Crystal record: ZrRhAl2 (Cmcm)

The starting structure is a calculated one from the Alexandria database (agm002195613).

Method
The geometry is from r2SCAN (our DFT code, 500 eV cutoff) under symmetry constraints. Values from PBEsol (our DFT code) follow a separate relaxation.

Computing times, on virtual CPUs of a shared AMD EPYC server
Method | k-points | One run
r2SCAN (our DFT code) | 10×10×6 | 84 s on 1 CPU
PBEsol (our DFT code) | 10×10×6 | 38 s on 1 CPU
MGGAC (VASP) | 10×10×6 | not given
MS2 (GPAW) | 10×10×6 | not given
HSE06 (our DFT code) | 8×8×5 | 40 s on 6 CPUs
PBEsol+DMFT (w2dynamics) | 10×10×6 | not given
One run is the wall time to compute the 8-atom cell from scratch, at fixed geometry with those k-points, plus any analysis of its bands, orbitals and charges, which differs between methods. DMFT's k-points and times are for primitive cells, which can have fewer atoms, and one run covers its bands and all the iterations of its loop.

The resistivity is only the part that phonons cause in a perfect, ordered crystal, by the Boltzmann equation with harmonic phonons and no thermal expansion. In tests, half of 74 compounds measured 1.1 to 2 times r2SCAN's value, or 1.2 to 2.1 times PBEsol's, in part from their defects. A quarter measured more, carbides often several times as much, and a few about a third less than was computed. The mean over directions is the inverse of the mean conductivity, and is near a polycrystal's value.

Structure
The crystal is orthorhombic (Cmcm). Its primitive cell in JSON:
{"lattice_angstrom": [[2.0847, -4.8568, 0.0], [2.0847, 4.8568, 0.0], [0.0, 0.0, 6.6505]], "species": ["Al", "Al", "Al", "Al", "Zr", "Zr", "Rh", "Rh"], "fractional": [[0.639, 0.361, 0.0504], [0.361, 0.639, 0.9496], [0.361, 0.639, 0.5504], [0.639, 0.361, 0.4496], [0.9272, 0.0728, 0.25], [0.0728, 0.9272, 0.75], [0.2063, 0.7937, 0.25], [0.7937, 0.2063, 0.75]]}

Properties
Formation energy (eV/atom): r2SCAN gives −0.850, PBEsol gives −0.779
Volume per atom (Å³): r2SCAN gives 16.83, PBEsol gives 16.58
Resistivity from phonons at 300 K (mean over directions), in μΩ cm: r2SCAN gives 37.8, PBEsol gives 42.3
Bulk modulus (GPa): PBEsol gives 143

It has no band gap in r2SCAN, and the states at the Fermi level are mainly Zr d and Al p. It has none in HSE06 either. Dynamical mean-field theory (PBEsol+DMFT in w2dynamics; U = 4.5 eV and J = 0.67 eV on Rh d) describes the paramagnet at 600 K. Such results depend on U and J. The paramagnet is a Fermi liquid. It has a mass enhancement of 1.0 and no large unscreened d moment.

Stability
At 0 K, r2SCAN finds no imaginary vibration in a supercell of 256 atoms.